Relaxed structures: SnGe2STe2

One point defect at a time was put into SnGe2STe2: Sn-on-S antisite (next to 4 Ge and 2 Sn); H interstitial. The perfect cell has 24 atoms. Its lattice was held, and the atoms relaxed.

SnGe2STe2 (Pm), relaxed in r2SCAN:
{"group": "Pm", "cell": {"a": 7.536, "b": 4.13, "c": 11.032, "beta": 90.59}, "sites": [["Ge", "1a", 0.0289, 0, 0.011], ["Ge", "1a", 0.6741, 0, 0.3353], ["Ge", "1b", 0.477, 0.5, 0.9829], ["Ge", "1b", 0.7914, 0.5, 0.6429], ["S", "1a", 0.2748, 0, 0.157], ["S", "1b", 0.5081, 0.5, 0.542], ["Sn", "1a", 0.3606, 0, 0.6603], ["Sn", "1b", 0.1774, 0.5, 0.2957], ["Te", "1a", 0.6403, 0, 0.8557], ["Te", "1a", 0.9464, 0, 0.5061], ["Te", "1b", 0.1457, 0.5, 0.8604], ["Te", "1b", 0.8071, 0.5, 0.1927]]}

SnGe2STe2 (Pm), relaxed in PBEsol:
{"group": "Pm", "cell": {"a": 7.225, "b": 4.128, "c": 10.293, "beta": 90.49}, "sites": [["Ge", "1a", 0.4782, 0, 0.9987], ["Ge", "1a", 0.7957, 0, 0.6526], ["Ge", "1b", 0.0198, 0.5, 0.0105], ["Ge", "1b", 0.6502, 0.5, 0.3353], ["S", "1a", 0.499, 0, 0.5191], ["S", "1b", 0.3029, 0.5, 0.1628], ["Sn", "1a", 0.1865, 0, 0.3121], ["Sn", "1b", 0.3503, 0.5, 0.6553], ["Te", "1a", 0.1369, 0, 0.8455], ["Te", "1a", 0.8018, 0, 0.1847], ["Te", "1b", 0.6529, 0.5, 0.8601], ["Te", "1b", 0.9579, 0.5, 0.5054]]}

A neutral Sn-on-S antisite (next to 4 Ge and 2 Sn) in SnGe2STe2 (Pm), 24-atom cell, relaxed in r2SCAN:
24
Lattice="0 -8.2606 0 7.5349 -4.1303 0.1279 -0.3003 4.1303 11.0281" pbc="T T T"
Ge 3.93 -6.107 0.27
Ge 3.93 -2.153 0.27
Te 2.575 -4.13 1.647
Te 6.371 -10.328 1.66
Te 2.622 -8.261 1.681
Te 6.371 -6.193 1.66
Sn 4.706 -8.261 3.842
Sn 4.766 -4.13 3.872
Ge 1.467 -6.241 3.97
Ge 1.467 -2.02 3.97
S 3.563 -6.221 5.153
S 3.563 -2.039 5.153
Te 0.288 -4.13 5.436
Te 0 0 5.391
Ge 2.314 -4.13 7.366
Ge 2.457 0 7.6
Sn 6.19 -6.111 7.768
Sn 6.19 -2.15 7.768
Te 1.271 -2.087 8.986
Te 1.271 2.087 8.986
S 5.316 -4.13 9.207
Sn 4.726 0 9.242
Ge 7.052 -4.13 11.02
Ge 6.966 0 11.073

A neutral Sn-on-S antisite (next to 4 Ge and 2 Sn) in SnGe2STe2 (Pm), 24-atom cell, relaxed in PBEsol:
24
Lattice="0 -8.2557 0 7.2234 -4.1279 0.1294 -0.2731 4.1279 10.2895" pbc="T T T"
Ge 3.761 -10.388 0.096
Ge 3.761 -6.123 0.096
Te 2.409 -4.128 1.525
Te 2.466 -8.256 1.588
Te 6.166 -10.323 1.714
Te 6.166 -6.189 1.714
Ge 1.39 -6.217 3.56
Ge 1.39 -2.039 3.56
Sn 4.648 -8.256 3.673
Sn 4.611 -4.128 3.666
S 3.476 -6.21 5.034
S 3.476 -2.045 5.034
Te 0.087 0 5.029
Te 0.192 -4.128 5.072
Ge 2.374 -4.128 6.902
Ge 2.384 0 6.954
Sn 5.785 -6.119 7.094
Sn 5.785 -2.136 7.094
Te 1.193 -2.067 8.433
Te 1.193 2.067 8.433
S 4.834 -4.128 8.596
Sn 4.595 0 8.672
Ge 6.808 -4.128 10.295
Ge 6.904 0 10.372

A neutral H interstitial in SnGe2STe2 (Pm), 24-atom cell, relaxed in r2SCAN:
25
Lattice="0 -8.2606 0 7.5349 -4.1303 0.1279 -0.3003 4.1303 11.0281" pbc="T T T"
Ge 3.939 -10.318 0.186
Ge 3.94 -6.087 0.186
Te 2.68 -8.202 1.511
Te 6.397 -10.291 1.571
Te 6.397 -6.115 1.57
Te 2.708 -4.072 1.604
Sn 4.738 -8.2 3.653
Ge 1.55 -6.136 3.827
Ge 1.547 -2.007 3.824
Sn 4.924 -4.069 4.43
S 3.564 -6.273 5.071
S 3.559 -1.865 5.066
Te 0.324 -4.072 5.315
Te 0.466 0.059 5.381
H 5.071 -4.058 6.267
Ge 2.275 -4.075 7.3
Ge 2.399 0.057 7.358
Sn 5.983 -6.058 7.774
Sn 5.978 -2.105 7.764
Te 1.232 -2.007 8.84
Te 1.23 2.12 8.838
S 5.261 -4.076 9.348
S 5.194 0.058 9.294
Ge 6.981 -8.203 10.895
Ge 7.126 -4.073 11.049

A neutral H interstitial in SnGe2STe2 (Pm), 24-atom cell, relaxed in PBEsol:
25
Lattice="0 -8.2557 0 7.2234 -4.1279 0.1294 -0.2731 4.1279 10.2895" pbc="T T T"
Te 2.509 -8.193 1.389
Te 2.596 -4.065 1.525
Te 6.227 -6.064 1.649
Te 6.228 -10.298 1.665
Ge 1.433 -6.151 3.448
Sn 4.639 -8.182 3.457
Ge 1.403 -2.021 3.458
Sn 4.659 -4.055 3.948
S 3.476 -6.27 4.937
S 3.446 -1.795 4.897
Te 0.228 -4.072 5.013
Te 0.358 0.077 5.023
H 4.766 -3.954 5.978
Ge 2.365 -4.102 6.836
Ge 2.481 0.068 6.824
Sn 5.613 -2.31 6.994
Sn 5.696 -6.053 7.106
Te 1.266 -1.994 8.347
Te 1.242 2.114 8.352
S 4.821 0.147 8.633
S 4.884 -4.108 8.827
Ge 6.799 -8.179 10.157
Ge 3.557 -6.204 10.245
Ge 3.535 -2.014 10.311
Ge 6.924 -4.071 10.375
